ScPdNiGa (P63mc)

This crystal was built from ScPtNiGa (P63mc) by replacing Pt by Pd.

Method
The geometry is from r2SCAN (VASP, 450 eV cutoff) under symmetry constraints. Single-point runs followed with the hybrid HSE06 (VASP). Values from PBEsol (VASP) and the machine-learned potential PET-OMat-S follow a separate relaxation.

Computing times, on virtual CPUs of a shared Intel Xeon server
Method | k-points | One run
r2SCAN (VASP) | 10×10×5 | 3.3 min on 4 CPUs
PBEsol (VASP) | 10×10×5 | 2.7 min on 1 CPU
HSE06 (VASP) | 8×8×4 | 16 min on 16 CPUs
PET-OMat-S | n/a | under 1 s on 1 CPU
One run is the wall time to compute the 8-atom cell from scratch, at fixed geometry with those k-points, plus any analysis of its bands, orbitals and charges, which differs between methods. HSE06 (VASP) takes its exact exchange from every second k-point along each axis.

The properties listed below are for a state with no moment on Ni. HSE06 tends to make a metal's bands too wide and its moments too large, so a GGA is often nearer to measurement. The density of states is a broadened average over interpolated bands, and can be 20% or more from the value at the Fermi level itself.

Properties
Property | r2SCAN | HSE06 | PBEsol | PET-OMat-S
Formation energy (eV/atom) | −0.711 | n/a | −0.709 | −0.688
Volume per atom (Å³) | 15.66 | n/a | 15.34 | 16.00
Bulk modulus (GPa) | n/a | n/a | n/a | 117
Density of states at E_F (states/eV per atom) | 0.65 | 0.52 | 0.67 | n/a

It has no band gap in r2SCAN. It has none in HSE06 either.

Stability
At 0 K, PET-OMat-S finds no imaginary vibration in a supercell of 32 atoms.

Structure
The crystal is hexagonal (P63mc). Its primitive cell in POSCAR format:
ScPdNiGa
1.0
4.1617 0 0
-2.0808 3.6041 0
0 0 8.3504
Sc Ni Ga Pd
2 2 2 2
Direct
0.3333 0.6667 0.9964
0.6667 0.3333 0.4964
0.3333 0.6667 0.3279
0.6667 0.3333 0.8279
0 0 0.2662
0 0 0.7662
0.3333 0.6667 0.6596
0.6667 0.3333 0.1596